Crystal record: NaLaHf2O6 (Amm2)

NaLaHf2O6 was derived from NaLaHf2S6 (Amm2; itself made from BaTiO3 by substitution) by replacing S by O.

Method
PBE: plane-wave DFT (VASP), gave the structure
MACE-MPA-0: machine-learned potential, relaxed for itself

Computing times, on virtual CPUs of a shared server
Method | k-points | One run
PBE (VASP) | 3×6×6 | 2.5 min on 1 CPU
MACE-MPA-0 | n/a | under 1 s on 1 CPU
One run is the wall time to compute the 10-atom cell from scratch, at fixed geometry with those k-points, plus any analysis of its bands, orbitals and charges, which differs between methods.

A machine-learned potential finds that this structure, once disturbed, distorts and gains at least 56 meV per atom. In PBE, the conduction edge lies off the points of symmetry and was only roughly located, which at times puts the electron mass 10% or more off.

Structure
The crystal is orthorhombic (Amm2). Its primitive cell in fractional coordinates:
a, b, c = 8.278, 4.102, 4.102 Å; α, β, γ = 89.34°, 90°, 90°
Na 0 0.0486 0.0486
O 0.2773 0.99 0.4752
O 0.2773 0.4752 0.99
O 0 0.4785 0.4785
O 0.7227 0.99 0.4752
O 0.7227 0.4752 0.99
O 0.5 0.4711 0.4711
La 0.5 0.0349 0.0349
Hf 0.2452 0.4982 0.4982
Hf 0.7548 0.4982 0.4982

La has 5 O at 2.55 to 2.59 Å; Hf has 6 O at 2.03 to 2.12 Å.

Properties
Band gap (eV): PBE gives 3.72
Formation energy (eV/atom): PBE gives −3.275, MACE-MPA-0 gives −3.423
Volume per atom (Å³): PBE gives 13.93, MACE-MPA-0 gives 13.95
Harmonic-mean electron mass (m_e): PBE gives 0.996
Harmonic-mean hole mass (m_e): PBE gives 1.45

In PBE the gap is indirect; the valence edge is mainly O p; the conduction edge is mainly Hf d and La f.

Stability
At 0 K, MACE-MPA-0 finds it unstable, with imaginary vibration at the zone centre (down to 48i cm⁻¹).